Relaxed structures: ZrTiO4

The amount of Nb in ZrTiO4 was varied, by putting it in place of one Ti atom in cells of 48 and 24 atoms. In each cell the atoms and the lattice relaxed.

Nb substituting for Ti in ZrTiO4 (Pmma), 12.5% Nb, spin-polarized, relaxed in PBEsol (VASP):
{"group": "Fmm2", "cell": {"a": 7.815, "b": 15.582, "c": 20.297}, "sites": [["Nb", "4a", 0, 0, 0.8052], ["O", "4a", 0, 0, 0.2097], ["O", "4a", 0, 0, 0.4034], ["O", "4a", 0, 0, 0.7087], ["O", "4a", 0, 0, 0.9061], ["O", "8b", 0.25, 0.25, 0.0963], ["O", "8b", 0.25, 0.25, 0.29], ["O", "8c", 0, 0.124, 0.8261], ["O", "8c", 0, 0.1241, 0.5394], ["O", "8c", 0, 0.1247, 0.3247], ["O", "8c", 0, 0.1272, 0.0395], ["O", "8c", 0, 0.2495, 0.4039], ["O", "8c", 0, 0.2497, 0.2105], ["O", "8d", 0.2449, 0, 0.0953], ["O", "8d", 0.249, 0, 0.2891], ["O", "16e", 0.2497, 0.1251, 0.461], ["O", "16e", 0.2499, 0.1247, 0.6748], ["Ti", "4a", 0, 0, 0.306], ["Ti", "8b", 0.25, 0.25, 0.1947], ["Ti", "8c", 0, 0.2462, 0.3054], ["Ti", "8d", 0.2448, 0, 0.1913], ["Zr", "8c", 0, 0.1249, 0.4321], ["Zr", "8c", 0, 0.1267, 0.9331], ["Zr", "16e", 0.2498, 0.1258, 0.5687]]}

Nb substituting for Ti in ZrTiO4 (Pmma), 25% Nb, spin-polarized, relaxed in PBEsol (VASP):
24
Lattice="3.9046 0 -3.9271 3.9046 0 3.9271 -3.9046 -10.1461 0" pbc="T T T"
Zr -0.018 -8.799 -2.945
Nb 1.952 -6.175 -2.945
O 1.952 -4.232 -2.945
O 3.847 -0.808 -2.945
O 0 -9.357 -0.982
O 1.952 -5.876 -0.971
O 0 -3.538 -0.982
O 3.905 -3.538 -0.982
O 5.857 -1.93 -1.047
Zr 3.905 -1.395 -0.982
Ti 1.952 -3.898 -0.936
O 1.952 -1.93 -0.916
Zr 0.018 -8.799 0.982
O -1.952 -8.243 0.982
O 1.952 -8.204 0.982
O -0.007 -6.616 0.982
O 3.912 -6.616 0.982
Ti 1.952 -6.204 0.982
O 1.952 -4.26 0.982
O 3.963 -0.808 0.982
O 0 -9.357 2.945
O 1.952 -5.876 2.935
Ti 1.952 -3.898 2.899
Zr 3.905 -1.395 2.945
